Relaxed structures from a DFT study of Be on C's site in C (Fd-3m)

They can include metastable forms and reference structures, such as a clean host or a free molecule. Learned potentials proposed many of the starting structures, and made any amorphous part.

A periodic cell (BeC127), relaxed in DD-RSH-CAM:
128
Lattice="7.1195 -7.1195 0 7.1195 0 7.1195 0 -7.1195 7.1195" pbc="T T T"
C 4.878 -3.988 1.335
C 3.134 -2.235 1.336
C 6.546 -5.733 1.389
C 1.401 -0.53 1.397
C 7.587 -8.465 2.244
C 5.764 -6.66 2.243
C 4.002 -4.89 2.23
C 2.229 -3.113 2.23
C 6.681 -7.56 3.115
C 4.878 -5.784 3.132
C 8.458 -5.792 3.111
C 3.114 -4.002 3.117
C 6.665 -4.002 3.119
C 1.334 -2.234 3.13
C 4.898 -2.222 3.118
C 3.131 -0.445 3.128
C 7.57 -10.23 4.008
C 5.788 -8.45 4.006
C 9.348 -8.453 4.011
C 4.007 -6.67 4.008
C 7.566 -6.673 4.005
C 2.23 -4.889 4.006
C 5.785 -4.894 4.01
C 4.008 -3.111 4.008
C 6.678 -9.341 4.898
C 4.9 -7.562 4.898
C 8.457 -7.561 4.898
C 3.134 -5.784 4.883
C 6.68 -5.782 4.897
C 10.235 -5.781 4.896
C 1.334 -3.989 4.884
C 4.898 -4.001 4.897
C 8.459 -4.003 4.898
C 3.116 -2.222 4.898
C 6.665 -2.227 4.891
C 4.884 -0.445 4.887
C 7.586 -11.996 5.771
C 5.788 -10.234 5.788
C 9.348 -10.229 5.786
C 4.008 -8.45 5.789
C 7.567 -8.452 5.787
C 11.126 -8.449 5.789
C 5.788 -6.671 5.787
C 9.344 -6.672 5.787
C 2.252 -6.65 5.77
C 4.014 -4.89 5.785
C 7.566 -4.891 5.787
C 5.79 -3.109 5.792
C 1.4 -5.726 6.582
C 6.562 -0.526 6.589
C 6.681 -11.125 6.678
C 4.9 -9.341 6.677
C 8.457 -9.342 6.677
C 3.121 -7.558 6.681
C 6.678 -7.562 6.677
C 10.233 -7.56 6.679
C 4.901 -5.781 6.678
C 8.456 -5.781 6.677
C 12.003 -5.777 6.681
C 3.129 -3.994 6.673
C 6.681 -4 6.68
C 10.235 -4 6.679
C 4.884 -2.231 6.672
C 8.465 -2.219 6.69
C 5.764 -11.997 7.578
C 9.364 -12.003 7.555
C 4.007 -10.231 7.569
C 7.566 -10.235 7.565
C 11.13 -10.228 7.572
C 2.252 -8.467 7.59
C 5.788 -8.452 7.567
C 9.344 -8.453 7.567
C 12.911 -8.441 7.58
C 4.01 -6.672 7.567
C 7.566 -6.672 7.567
C 11.121 -6.67 7.569
C 5.788 -4.891 7.567
C 9.343 -4.891 7.567
C 7.569 -3.109 7.57
Be 7.688 -13.693 7.667
C 8.457 -11.13 8.447
C 6.68 -9.343 8.457
C 10.234 -9.343 8.458
C 4.902 -7.561 8.458
C 8.456 -7.562 8.457
C 12.003 -7.558 8.462
C 3.119 -5.786 8.454
C 6.679 -5.781 8.458
C 10.232 -5.78 8.459
C 4.901 -4.002 8.459
C 8.459 -4.001 8.459
C 6.686 -2.221 8.462
C 7.572 -12.021 9.338
C 11.127 -12.013 9.346
C 5.785 -10.23 9.345
C 9.345 -10.236 9.345
C 12.908 -10.229 9.347
C 4.014 -8.454 9.349
C 7.566 -8.452 9.347
C 11.121 -8.452 9.349
C 5.788 -6.672 9.348
C 9.344 -6.671 9.347
C 7.567 -4.891 9.347
C 9.366 -13.807 9.359
C 10.237 -11.123 10.235
C 8.459 -9.341 10.236
C 12.018 -9.341 10.236
C 6.681 -7.559 10.238
C 10.235 -7.56 10.238
C 4.901 -5.78 10.237
C 8.459 -5.779 10.236
C 6.68 -4.001 10.237
C 11.129 -13.787 11.13
C 9.344 -12.013 11.123
C 12.908 -12.011 11.128
C 7.577 -10.229 11.129
C 11.126 -10.231 11.127
C 5.789 -8.447 11.129
C 9.346 -8.45 11.129
C 7.569 -6.669 11.128
C 12.017 -11.122 12.017
C 10.237 -9.34 12.019
C 8.464 -7.55 12.017
C 6.685 -5.777 12.015
C 12.908 -13.78 12.914
C 11.121 -12.01 12.906
C 9.345 -10.229 12.909
C 7.589 -8.425 12.932

A periodic cell (BeC127, charge -1, net moment 1 μB), relaxed in DD-RSH-CAM:
128
Lattice="7.1195 -7.1195 0 7.1195 0 7.1195 0 -7.1195 7.1195" pbc="T T T"
C 4.882 -3.996 1.331
C 3.127 -2.235 1.33
C 6.571 -5.728 1.392
C 1.399 -0.505 1.397
C 7.587 -8.463 2.235
C 5.768 -6.668 2.231
C 3.998 -4.893 2.225
C 2.225 -3.116 2.225
C 6.679 -7.565 3.109
C 4.882 -5.787 3.123
C 8.455 -5.793 3.107
C 3.113 -4.004 3.114
C 6.672 -4.003 3.115
C 1.331 -2.234 3.124
C 4.896 -2.224 3.113
C 3.128 -0.441 3.124
C 7.57 -10.234 4.004
C 5.786 -8.452 4.002
C 9.344 -8.455 4.005
C 4.004 -6.671 4.002
C 7.563 -6.675 4
C 2.225 -4.893 4.002
C 5.782 -4.895 4.004
C 4.005 -3.114 4.004
C 6.676 -9.346 4.892
C 4.895 -7.564 4.892
C 8.454 -7.565 4.893
C 3.128 -5.787 4.883
C 6.676 -5.785 4.892
C 10.233 -5.783 4.892
C 1.331 -3.994 4.884
C 4.896 -4.005 4.894
C 8.455 -4.003 4.893
C 3.113 -2.224 4.893
C 6.672 -2.226 4.893
C 4.882 -0.442 4.885
C 7.586 -12.004 5.773
C 5.785 -10.236 5.786
C 9.345 -10.232 5.782
C 4.003 -8.451 5.786
C 7.563 -8.455 5.783
C 11.118 -8.454 5.783
C 2.241 -6.653 5.773
C 5.784 -6.675 5.783
C 9.341 -6.674 5.782
C 4.007 -4.893 5.783
C 7.562 -4.893 5.782
C 5.782 -3.114 5.785
C 1.4 -5.723 6.61
C 6.571 -0.501 6.615
C 6.68 -11.129 6.672
C 4.895 -9.345 6.673
C 8.454 -9.346 6.673
C 3.115 -7.561 6.677
C 6.675 -7.564 6.673
C 10.23 -7.564 6.674
C 4.898 -5.784 6.673
C 8.454 -5.783 6.673
C 12.007 -5.784 6.674
C 3.127 -3.994 6.677
C 6.676 -4.003 6.674
C 10.232 -4.002 6.673
C 4.882 -2.233 6.676
C 8.456 -2.217 6.683
C 9.36 -12.004 7.543
Be 7.627 -13.793 7.564
C 5.769 -12.007 7.569
C 4.004 -10.236 7.566
C 7.562 -10.238 7.563
C 11.124 -10.232 7.56
C 2.24 -8.464 7.584
C 5.784 -8.455 7.563
C 9.34 -8.456 7.564
C 12.889 -8.46 7.558
C 4.006 -6.674 7.563
C 7.562 -6.674 7.564
C 11.118 -6.674 7.564
C 5.784 -4.893 7.564
C 9.341 -4.893 7.563
C 7.562 -3.11 7.565
C 8.456 -11.131 8.444
C 3.114 -5.788 8.45
C 6.676 -9.345 8.453
C 10.233 -9.346 8.453
C 4.897 -7.565 8.454
C 8.453 -7.564 8.454
C 12.006 -7.564 8.453
C 6.675 -5.783 8.454
C 10.23 -5.784 8.454
C 4.895 -4.003 8.454
C 8.454 -4.003 8.454
C 6.68 -2.219 8.455
C 7.562 -12.025 9.331
C 11.122 -12.017 9.341
C 5.782 -10.234 9.342
C 9.34 -10.238 9.342
C 12.905 -10.232 9.341
C 4.007 -8.455 9.344
C 7.563 -8.455 9.345
C 11.119 -8.454 9.343
C 5.784 -6.674 9.344
C 9.34 -6.674 9.345
C 7.563 -4.893 9.344
C 9.36 -13.815 9.355
C 10.235 -11.125 10.232
C 8.454 -9.345 10.235
C 12.016 -9.343 10.232
C 6.675 -7.563 10.234
C 10.233 -7.564 10.235
C 4.895 -5.784 10.235
C 8.454 -5.783 10.234
C 6.676 -4.003 10.235
C 11.123 -13.797 11.125
C 9.34 -12.016 11.119
C 12.905 -12.016 11.125
C 7.563 -10.234 11.124
C 11.123 -10.233 11.123
C 5.782 -8.453 11.123
C 9.339 -8.451 11.127
C 7.563 -6.673 11.126
C 12.015 -11.125 12.014
C 10.234 -9.342 12.015
C 8.456 -7.555 12.02
C 6.68 -5.783 12.018
C 12.888 -13.8 12.896
C 11.12 -12.014 12.903
C 9.34 -10.23 12.905
C 7.562 -8.442 12.915

A periodic cell (BeC127, charge -2), relaxed in DD-RSH-CAM:
128
Lattice="7.1195 -7.1195 0 7.1195 0 7.1195 0 -7.1195 7.1195" pbc="T T T"
C 4.886 -3.996 1.326
C 3.123 -2.232 1.329
C 6.619 -5.726 1.393
C 1.393 -0.5 1.39
C 7.584 -8.459 2.227
C 5.777 -6.653 2.23
C 4.003 -4.892 2.225
C 2.223 -3.115 2.226
C 6.679 -7.56 3.105
C 4.887 -5.79 3.123
C 8.453 -5.786 3.106
C 3.114 -4.006 3.113
C 6.681 -3.994 3.123
C 1.327 -2.232 3.122
C 4.896 -2.224 3.112
C 3.122 -0.437 3.121
C 7.57 -10.235 4.005
C 9.344 -8.455 4.003
C 5.786 -8.449 3.999
C 4.004 -6.669 4.002
C 7.564 -6.673 3.999
C 2.224 -4.893 4.004
C 5.782 -4.892 4.005
C 4.003 -3.115 4.004
C 6.675 -9.343 4.89
C 4.894 -7.564 4.893
C 8.454 -7.564 4.891
C 3.123 -5.793 4.885
C 6.675 -5.784 4.893
C 10.236 -5.785 4.892
C 1.328 -3.997 4.887
C 4.896 -4.006 4.896
C 8.456 -4.003 4.894
C 3.113 -2.223 4.895
C 6.682 -2.232 4.884
C 4.885 -0.438 4.885
C 7.584 -12.01 5.781
C 5.788 -10.236 5.785
C 9.343 -10.233 5.783
C 4.002 -8.452 5.787
C 7.564 -8.455 5.783
C 11.121 -8.456 5.783
C 2.229 -6.654 5.778
C 5.783 -6.674 5.783
C 9.342 -6.674 5.782
C 4.002 -4.894 5.782
C 7.563 -4.894 5.783
C 5.783 -3.115 5.781
C 1.393 -5.729 6.619
C 6.619 -0.504 6.617
C 6.678 -11.129 6.677
C 4.895 -9.347 6.674
C 8.454 -9.345 6.675
C 3.109 -7.562 6.676
C 6.675 -7.565 6.673
C 10.234 -7.564 6.673
C 4.894 -5.784 6.673
C 8.456 -5.783 6.673
C 12.022 -5.788 6.678
C 3.124 -3.996 6.68
C 6.674 -4.004 6.673
C 10.238 -4.005 6.672
C 4.886 -2.234 6.68
C 8.453 -2.217 6.676
C 9.348 -12.006 7.543
C 12.896 -8.461 7.543
Be 7.558 -13.794 7.564
C 5.778 -12.008 7.584
C 4.002 -10.233 7.57
C 7.563 -10.238 7.565
C 11.121 -10.233 7.558
C 2.231 -8.46 7.585
C 5.782 -8.454 7.563
C 9.344 -8.455 7.564
C 3.999 -6.673 7.563
C 7.563 -6.674 7.563
C 11.125 -6.674 7.563
C 5.783 -4.894 7.564
C 9.343 -4.892 7.563
C 7.563 -3.111 7.562
C 12.022 -7.56 8.449
C 3.109 -5.785 8.449
C 6.678 -2.219 8.449
C 8.452 -11.13 8.453
C 6.674 -9.344 8.453
C 10.237 -9.344 8.455
C 4.893 -7.563 8.452
C 8.456 -7.564 8.454
C 6.675 -5.784 8.455
C 10.236 -5.783 8.453
C 4.894 -4.002 8.452
C 8.454 -4.003 8.454
C 9.35 -13.812 9.348
C 11.121 -12.016 9.339
C 5.781 -10.233 9.344
C 9.341 -10.236 9.341
C 12.906 -10.232 9.34
C 4.004 -8.454 9.345
C 7.563 -8.454 9.344
C 11.127 -8.449 9.34
C 5.782 -6.675 9.344
C 9.344 -6.673 9.344
C 7.563 -4.894 9.345
C 7.542 -12.005 9.352
C 10.234 -11.126 10.233
C 8.455 -9.345 10.234
C 12.016 -9.342 10.231
C 6.675 -7.564 10.234
C 10.235 -7.564 10.234
C 4.895 -5.783 10.234
C 8.454 -5.785 10.235
C 6.675 -4.003 10.235
C 11.123 -13.799 11.122
C 9.339 -12.017 11.121
C 12.907 -12.018 11.127
C 7.558 -10.234 11.124
C 11.124 -10.234 11.123
C 5.78 -8.455 11.122
C 9.34 -8.451 11.126
C 7.563 -6.675 11.129
C 12.017 -11.126 12.015
C 10.234 -9.343 12.015
C 8.453 -7.562 12.02
C 6.678 -5.788 12.023
C 12.896 -13.816 12.897
C 11.127 -12.019 12.906
C 9.341 -10.231 12.908
C 7.543 -8.462 12.896

A periodic cell (BeC127, charge +2, net moment 2 μB), relaxed in DD-RSH-CAM:
128
Lattice="7.1195 -7.1195 0 7.1195 0 7.1195 0 -7.1195 7.1195" pbc="T T T"
C 4.874 -3.991 1.343
C 3.126 -2.239 1.344
C 6.574 -5.696 1.424
C 1.436 -0.551 1.443
C 7.567 -8.464 2.235
C 5.781 -6.673 2.23
C 4.002 -4.893 2.225
C 2.225 -3.116 2.224
C 6.675 -7.561 3.119
C 4.874 -5.776 3.128
C 8.452 -5.786 3.119
C 3.107 -4.003 3.115
C 6.656 -3.993 3.126
C 1.334 -2.24 3.13
C 4.89 -2.225 3.115
C 3.126 -0.453 3.129
C 7.561 -10.234 4.004
C 5.784 -8.453 4.004
C 9.344 -8.455 4.006
C 4.005 -6.679 4.002
C 7.565 -6.674 4.005
C 2.225 -4.894 4.002
C 5.786 -4.896 4.006
C 4.006 -3.114 4.004
C 6.671 -9.342 4.895
C 4.894 -7.563 4.895
C 8.451 -7.564 4.896
C 3.126 -5.776 4.878
C 6.674 -5.784 4.896
C 10.23 -5.784 4.896
C 1.335 -3.988 4.877
C 4.89 -4.004 4.893
C 8.454 -4.006 4.895
C 3.107 -2.226 4.893
C 6.656 -2.236 4.882
C 4.874 -0.453 4.88
C 7.567 -12.003 5.773
C 5.785 -10.233 5.784
C 9.344 -10.232 5.783
C 4.007 -8.455 5.783
C 7.564 -8.454 5.784
C 11.121 -8.455 5.783
C 2.238 -6.676 5.774
C 5.786 -6.674 5.784
C 9.343 -6.675 5.784
C 4.008 -4.894 5.783
C 7.565 -4.895 5.785
C 5.786 -3.116 5.785
C 1.436 -5.677 6.565
C 6.574 -0.532 6.584
C 6.675 -11.12 6.676
C 4.894 -9.343 6.674
C 8.451 -9.342 6.674
C 3.119 -7.562 6.675
C 6.673 -7.563 6.674
C 10.227 -7.564 6.674
C 4.895 -5.784 6.674
C 8.452 -5.785 6.675
C 12.003 -5.785 6.675
C 3.126 -3.99 6.664
C 6.674 -4.006 6.674
C 10.231 -4.006 6.673
C 4.874 -2.238 6.665
C 8.452 -2.229 6.676
Be 7.591 -13.793 7.564
C 5.782 -12.009 7.564
C 9.357 -12.005 7.567
C 4.005 -10.236 7.557
C 7.565 -10.233 7.563
C 11.125 -10.231 7.57
C 2.237 -8.462 7.56
C 5.786 -8.454 7.564
C 9.343 -8.454 7.563
C 12.902 -8.459 7.563
C 4.008 -6.674 7.564
C 7.564 -6.674 7.564
C 11.124 -6.674 7.564
C 5.786 -4.894 7.564
C 9.343 -4.894 7.564
C 7.565 -3.115 7.564
C 8.452 -11.12 8.451
C 6.674 -9.342 8.453
C 10.231 -9.342 8.454
C 4.895 -7.564 8.453
C 8.452 -7.564 8.453
C 12.003 -7.563 8.452
C 3.119 -5.786 8.452
C 6.673 -5.785 8.453
C 10.227 -5.784 8.453
C 4.894 -4.005 8.453
C 8.451 -4.006 8.454
C 6.675 -2.229 8.451
C 7.576 -12.014 9.344
C 11.127 -12.013 9.344
C 5.786 -10.233 9.342
C 9.346 -10.233 9.344
C 12.904 -10.234 9.343
C 4.008 -8.455 9.344
C 7.565 -8.453 9.342
C 11.124 -8.454 9.345
C 5.786 -6.674 9.343
C 9.343 -6.674 9.343
C 7.564 -4.894 9.343
C 9.357 -13.791 9.353
C 10.232 -11.124 10.233
C 8.454 -9.342 10.232
C 12.014 -9.344 10.233
C 6.674 -7.564 10.231
C 10.23 -7.564 10.232
C 4.894 -5.785 10.232
C 8.451 -5.784 10.23
C 6.671 -4.006 10.232
C 11.125 -13.788 11.125
C 9.346 -12.013 11.124
C 12.904 -12.014 11.123
C 7.578 -10.234 11.123
C 11.125 -10.234 11.123
C 5.786 -8.452 11.121
C 9.346 -8.454 11.123
C 7.565 -6.673 11.121
C 12.014 -11.124 12.013
C 10.233 -9.343 12.014
C 8.452 -7.562 12.008
C 6.675 -5.786 12.008
C 12.901 -13.795 12.897
C 11.124 -12.013 12.902
C 9.346 -10.235 12.903
C 7.576 -8.454 12.902

A periodic cell (BeC127, net moment 2 μB), relaxed in DD-RSH-CAM:
128
Lattice="7.1195 -7.1195 0 7.1195 0 7.1195 0 -7.1195 7.1195" pbc="T T T"
C 4.886 -3.995 1.338
C 3.124 -2.235 1.336
C 6.58 -5.694 1.427
C 1.38 -0.527 1.421
C 7.578 -8.475 2.248
C 5.78 -6.676 2.233
C 4.003 -4.894 2.225
C 2.225 -3.118 2.225
C 6.68 -7.567 3.12
C 4.886 -5.781 3.125
C 8.455 -5.79 3.117
C 3.115 -4.005 3.113
C 6.67 -3.995 3.124
C 1.334 -2.241 3.131
C 4.894 -2.224 3.114
C 3.125 -0.446 3.125
C 7.566 -10.234 4.004
C 5.783 -8.454 4.006
C 9.344 -8.455 4.008
C 4.005 -6.673 4.003
C 7.564 -6.676 4.007
C 2.225 -4.893 4
C 5.784 -4.894 4.008
C 4.004 -3.114 4.004
C 6.675 -9.345 4.894
C 4.894 -7.563 4.895
C 8.456 -7.565 4.898
C 3.124 -5.783 4.882
C 6.675 -5.785 4.897
C 10.236 -5.785 4.895
C 1.334 -3.988 4.876
C 4.894 -4.004 4.894
C 8.456 -4.005 4.895
C 3.115 -2.224 4.894
C 6.67 -2.234 4.884
C 4.886 -0.447 4.883
C 7.578 -11.992 5.76
C 5.783 -10.232 5.785
C 9.344 -10.23 5.782
C 3.999 -8.452 5.785
C 7.562 -8.454 5.785
C 11.122 -8.454 5.783
C 2.229 -6.659 5.773
C 5.782 -6.674 5.785
C 9.344 -6.674 5.785
C 4.005 -4.893 5.783
C 7.563 -4.895 5.785
C 5.784 -3.117 5.784
C 1.38 -5.702 6.586
C 6.58 -0.534 6.58
C 6.681 -11.12 6.67
C 4.893 -9.342 6.674
C 8.456 -9.342 6.673
C 3.107 -7.56 6.677
C 6.674 -7.564 6.674
C 10.234 -7.564 6.674
C 4.893 -5.785 6.675
C 8.455 -5.784 6.674
C 12.013 -5.786 6.675
C 3.123 -3.994 6.671
C 6.676 -4.006 6.675
C 10.235 -4.004 6.675
C 4.886 -2.234 6.67
C 8.455 -2.226 6.68
C 9.347 -12.005 7.55
Be 7.624 -13.794 7.564
C 5.782 -12.007 7.56
C 4.005 -10.235 7.564
C 7.563 -10.231 7.562
C 11.125 -10.233 7.563
C 2.227 -8.462 7.577
C 5.782 -8.453 7.563
C 9.343 -8.453 7.564
C 12.902 -8.46 7.567
C 3.998 -6.674 7.564
C 7.562 -6.674 7.564
C 11.123 -6.674 7.564
C 5.782 -4.895 7.563
C 9.344 -4.895 7.563
C 7.563 -3.117 7.565
C 8.455 -11.122 8.447
C 6.676 -9.341 8.453
C 10.236 -9.344 8.452
C 4.893 -7.563 8.452
C 8.455 -7.563 8.453
C 12.012 -7.562 8.452
C 3.107 -5.788 8.45
C 6.674 -5.784 8.453
C 10.234 -5.784 8.454
C 4.894 -4.006 8.454
C 8.456 -4.007 8.455
C 6.681 -2.228 8.457
C 7.568 -12.009 9.349
C 11.119 -12.016 9.341
C 5.784 -10.231 9.343
C 9.342 -10.234 9.341
C 12.903 -10.235 9.343
C 4.005 -8.455 9.344
C 7.564 -8.453 9.343
C 11.123 -8.455 9.344
C 5.782 -6.674 9.342
C 9.343 -6.674 9.343
C 7.562 -4.894 9.342
C 9.348 -13.809 9.355
C 10.233 -11.125 10.232
C 8.456 -9.343 10.232
C 12.016 -9.344 10.234
C 6.675 -7.563 10.231
C 10.236 -7.563 10.232
C 4.894 -5.785 10.232
C 8.456 -5.782 10.23
C 6.676 -4.004 10.233
C 11.124 -13.794 11.124
C 9.343 -12.016 11.124
C 12.903 -12.014 11.121
C 7.567 -10.234 11.123
C 11.122 -10.233 11.123
C 5.784 -8.454 11.12
C 9.343 -8.452 11.122
C 7.564 -6.673 11.119
C 12.016 -11.123 12.012
C 10.232 -9.343 12.014
C 8.456 -7.558 12.01
C 6.681 -5.781 12.007
C 12.9 -13.791 12.894
C 11.124 -12.013 12.903
C 9.342 -10.233 12.905
C 7.569 -8.458 12.898

A periodic cell (BeC127, charge -1, net moment 1 μB), relaxed in r2SCAN:
128
Lattice="7.1195 -7.1195 0 7.1195 0 7.1195 0 -7.1195 7.1195" pbc="T T T"
C 4.882 -3.996 1.33
C 3.127 -2.235 1.33
C 6.579 -5.73 1.389
C 1.398 -0.504 1.395
C 7.586 -8.462 2.232
C 5.772 -6.665 2.227
C 4.001 -4.894 2.225
C 2.227 -3.117 2.226
C 6.679 -7.564 3.108
C 4.883 -5.79 3.123
C 8.456 -5.793 3.106
C 3.113 -4.006 3.115
C 6.673 -4.002 3.117
C 1.33 -2.234 3.122
C 4.897 -2.224 3.114
C 3.128 -0.441 3.123
C 7.571 -10.235 4.004
C 5.787 -8.452 4.001
C 9.345 -8.456 4.005
C 4.005 -6.672 4.002
C 7.563 -6.676 4
C 2.226 -4.894 4.003
C 5.784 -4.896 4.002
C 4.006 -3.115 4.004
C 6.677 -9.345 4.892
C 4.896 -7.565 4.892
C 8.454 -7.565 4.892
C 3.128 -5.79 4.884
C 6.676 -5.785 4.892
C 10.232 -5.785 4.892
C 1.33 -3.997 4.885
C 4.897 -4.007 4.894
C 8.456 -4.006 4.893
C 3.113 -2.224 4.893
C 6.673 -2.229 4.891
C 4.883 -0.441 4.885
C 7.585 -12.007 5.776
C 5.786 -10.236 5.785
C 9.346 -10.233 5.782
C 4.005 -8.452 5.785
C 7.564 -8.456 5.783
C 11.12 -8.456 5.783
C 2.24 -6.654 5.775
C 5.785 -6.675 5.783
C 9.342 -6.676 5.783
C 4.008 -4.893 5.782
C 7.563 -4.894 5.783
C 5.783 -3.115 5.785
C 1.398 -5.727 6.612
C 6.58 -0.501 6.618
C 6.678 -11.129 6.673
C 4.896 -9.345 6.673
C 8.454 -9.347 6.673
C 3.116 -7.562 6.677
C 6.676 -7.566 6.673
C 10.232 -7.565 6.673
C 4.898 -5.785 6.673
C 8.454 -5.784 6.673
C 12.007 -5.784 6.673
C 3.127 -3.996 6.677
C 6.676 -4.004 6.674
C 10.233 -4.004 6.674
C 4.882 -2.235 6.677
C 8.457 -2.22 6.682
C 9.36 -12.005 7.544
Be 7.625 -13.793 7.566
C 5.772 -12.01 7.571
C 4.005 -10.236 7.565
C 7.563 -10.239 7.562
C 11.125 -10.233 7.562
C 2.241 -8.464 7.583
C 5.785 -8.456 7.563
C 9.342 -8.456 7.563
C 12.892 -8.459 7.557
C 4.006 -6.675 7.564
C 7.563 -6.675 7.564
C 11.12 -6.675 7.563
C 5.785 -4.894 7.564
C 9.342 -4.894 7.564
C 7.563 -3.111 7.565
C 8.457 -11.13 8.445
C 6.676 -9.346 8.453
C 10.233 -9.346 8.453
C 4.898 -7.565 8.454
C 8.454 -7.566 8.454
C 12.007 -7.566 8.454
C 3.116 -5.788 8.45
C 6.676 -5.784 8.454
C 10.232 -5.785 8.454
C 4.896 -4.005 8.454
C 8.454 -4.003 8.454
C 6.679 -2.221 8.455
C 7.562 -12.024 9.333
C 11.124 -12.018 9.342
C 5.783 -10.235 9.342
C 9.342 -10.238 9.342
C 12.906 -10.234 9.343
C 4.008 -8.457 9.345
C 7.563 -8.456 9.344
C 11.12 -8.454 9.344
C 5.785 -6.675 9.344
C 9.341 -6.674 9.344
C 7.564 -4.894 9.344
C 9.359 -13.816 9.352
C 10.235 -11.127 10.232
C 8.456 -9.345 10.234
C 12.016 -9.343 10.233
C 6.676 -7.564 10.235
C 10.232 -7.565 10.235
C 4.896 -5.785 10.235
C 8.454 -5.785 10.235
C 6.677 -4.005 10.235
C 11.124 -13.798 11.125
C 9.341 -12.018 11.119
C 12.907 -12.018 11.126
C 7.567 -10.235 11.123
C 11.124 -10.235 11.123
C 5.784 -8.453 11.125
C 9.341 -8.452 11.128
C 7.564 -6.674 11.127
C 12.016 -11.126 12.014
C 10.235 -9.343 12.014
C 8.456 -7.557 12.021
C 6.679 -5.786 12.018
C 12.892 -13.803 12.9
C 11.12 -12.015 12.903
C 9.342 -10.232 12.904
C 7.563 -8.445 12.914
